Relaxed structures: BiSbSeTe2

Biaxial strain was applied to BiSbSeTe2 in the (001) plane. Positive strain is tensile. Indices refer to the conventional cell of the ordered crystal (Cm). The atoms and the rest of the lattice relaxed, so that the only stress is the imposed one.

BiSbSeTe2 (Cm), relaxed in PBE+D3(BJ) (VASP):
{"group": "Cm", "cell": {"a": 20.135, "b": 4.241, "c": 7.334, "beta": 96.27}, "sites": [["Bi", "2a", 0.0962, 0, 0.7073], ["Bi", "2a", 0.3993, 0.5, 0.3006], ["Sb", "2a", 0.0939, 0.5, 0.1867], ["Sb", "2a", 0.4056, 0, 0.8072], ["Se", "2a", 0.3303, 0.5, 0.6267], ["Se", "2a", 0.4967, 0.5, 0.0009], ["Te", "2a", 0.1796, 0, 0.3825], ["Te", "2a", 0.1873, 0.5, 0.8954], ["Te", "2a", 0.3116, 0, 0.0966], ["Te", "2a", 0.4995, 0, 0.4962]]}

BiSbSeTe2 (Cm), -3% biaxial strain in the (001) plane, relaxed in PBE+D3(BJ) (VASP):
10
Lattice="0.8483 -4.0235 0.0008 0.6974 0.1453 7.4879 -9.9758 0.003 0.0856" pbc="T T T"
Te -5.846 -1.229 0.842
Sb -1.279 -2.37 1.481
Bi -7.065 -3.587 2.26
Se -3.065 -0.646 2.832
Te 0.77 -1.94 3.776
Te -5.195 -3.194 4.663
Bi -1.453 -0.307 5.251
Sb -7.159 -1.506 6.15
Te -2.584 -2.646 6.797
Se 0.625 0.13 7.477

BiSbSeTe2 (Cm), -1.5% biaxial strain in the (001) plane, relaxed in PBE+D3(BJ) (VASP):
10
Lattice="0.8614 -4.0857 0.0006 0.7394 0.1543 7.3854 -10.1305 0.0029 0.0449" pbc="T T T"
Te -5.959 -1.253 0.806
Sb -1.276 -2.402 1.442
Bi -7.176 -3.643 2.198
Se -3.06 -0.645 2.776
Te 0.796 -1.967 3.723
Te -5.29 -3.246 4.582
Bi -1.447 -0.305 5.172
Sb -7.258 -1.527 6.039
Te -2.578 -2.677 6.687
Se 0.67 0.14 7.377

BiSbSeTe2 (Cm), +1.5% biaxial strain in the (001) plane, relaxed in PBE+D3(BJ) (VASP):
10
Lattice="0.8877 -4.2101 0.0004 0.8303 0.174 7.2074 -10.4391 0.003 -0.0504" pbc="T T T"
Te -6.201 -1.303 0.711
Sb -1.262 -2.464 1.374
Bi -7.399 -3.754 2.068
Se -3.034 -0.64 2.675
Te 0.851 -2.02 3.631
Te -5.491 -3.352 4.422
Bi -1.422 -0.301 5.036
Sb -7.463 -1.569 5.822
Te -2.543 -2.735 6.501
Se 0.769 0.161 7.202

BiSbSeTe2 (Cm), +3% biaxial strain in the (001) plane, relaxed in PBE+D3(BJ) (VASP):
10
Lattice="0.9008 -4.2724 0.0002 0.8855 0.1858 7.1286 -10.5933 0.003 -0.1143" pbc="T T T"
Te -6.332 -1.331 0.642
Sb -1.247 -2.493 1.347
Bi -7.512 -3.811 1.985
Se -3.011 -0.635 2.632
Te 0.883 -2.046 3.591
Te -5.592 -3.406 4.326
Bi -1.4 -0.296 4.978
Sb -7.562 -1.59 5.701
Te -2.505 -2.76 6.425
Se 0.828 0.174 7.124

BiSbSeTe2 (Cm), +3% biaxial strain in the (001) plane, other dimensions held, relaxed in PBE+D3(BJ) (VASP):
10
Lattice="0.9008 -4.2724 0.0006 0.8077 0.1688 7.2898 -10.5933 0.0031 -0.001" pbc="T T T"
Te -6.366 -1.338 0.775
Sb -1.252 -2.495 1.377
Bi -7.538 -3.816 2.152
Se -3.007 -0.634 2.678
Te 0.848 -2.053 3.668
Te -5.68 -3.425 4.564
Bi -1.436 -0.304 5.081
Sb -7.653 -1.61 5.954
Te -2.542 -2.768 6.558
Se 0.75 0.157 7.286
